Relaxed structures: MgCu4Sn

One point defect at a time was put into MgCu4Sn: Cu vacancy; Sn vacancy; Mg-on-Sn antisite. The perfect cell has 24 atoms. Its lattice was held, and the atoms relaxed.

MgCu4Sn (F-43m), relaxed in r2SCAN (VASP):
{"group": "F-43m", "cell": {"a": 6.992}, "sites": [["Cu", "16e", 0.1245, 0.1245, 0.3755], ["Mg", "4d", 0.25, 0.25, 0.75], ["Sn", "4a", 0, 0, 0]]}

A neutral Cu vacancy in MgCu4Sn (F-43m), 24-atom cell, relaxed in r2SCAN (VASP):
{"group": "R3m", "cell": {"a": 9.888, "c": 12.111}, "sites": [["Cu", "9b", 0.0002, 0.5001, 0.6245], ["Cu", "9b", 0.083, 0.1661, 0.7888], ["Cu", "9b", 0.1643, 0.0821, 0.4608], ["Cu", "18c", 0.0834, 0.4161, 0.792], ["Mg", "3a", 0, 0, 0.2537], ["Mg", "9b", 0.1668, 0.3336, 0.5827], ["Sn", "3a", 0, 0, 0.9989], ["Sn", "9b", 0.1685, 0.337, 0.3335]]}

A neutral Cu vacancy in MgCu4Sn (F-43m), 24-atom cell, relaxed in PBEsol (VASP):
{"group": "R3m", "cell": {"a": 9.856, "c": 12.071}, "sites": [["Cu", "9b", 0.0007, 0.5003, 0.6246], ["Cu", "9b", 0.083, 0.166, 0.7878], ["Cu", "9b", 0.1644, 0.0822, 0.4613], ["Cu", "18c", 0.0834, 0.4161, 0.7921], ["Mg", "3a", 0, 0, 0.2536], ["Mg", "9b", 0.0001, 0.5, 0.2494], ["Sn", "3a", 0, 0, 0.9986], ["Sn", "9b", 0.1685, 0.337, 0.3337]]}

A neutral Sn vacancy in MgCu4Sn (F-43m), 24-atom cell, relaxed in r2SCAN (VASP):
{"group": "P-43m", "cell": {"a": 6.992}, "sites": [["Cu", "4e", 0.3763, 0.3763, 0.3763], ["Cu", "12i", 0.1268, 0.1268, 0.3788], ["Mg", "4e", 0.226, 0.226, 0.774], ["Sn", "3c", 0, 0.5, 0.5]]}

A neutral Mg-on-Sn antisite in MgCu4Sn (F-43m), 24-atom cell, relaxed in r2SCAN (VASP):
{"group": "P-43m", "cell": {"a": 6.992}, "sites": [["Cu", "4e", 0.3753, 0.3753, 0.3753], ["Cu", "12i", 0.1236, 0.1236, 0.3733], ["Mg", "1a", 0, 0, 0], ["Mg", "4e", 0.2469, 0.2469, 0.7531], ["Sn", "3c", 0, 0.5, 0.5]]}

A neutral Mg-on-Sn antisite in MgCu4Sn (F-43m), 24-atom cell, relaxed in PBEsol (VASP):
{"group": "P-43m", "cell": {"a": 6.969}, "sites": [["Cu", "4e", 0.3752, 0.3752, 0.3752], ["Cu", "12i", 0.1236, 0.1236, 0.3733], ["Mg", "1a", 0, 0, 0], ["Mg", "4e", 0.247, 0.247, 0.753], ["Sn", "3c", 0, 0.5, 0.5]]}
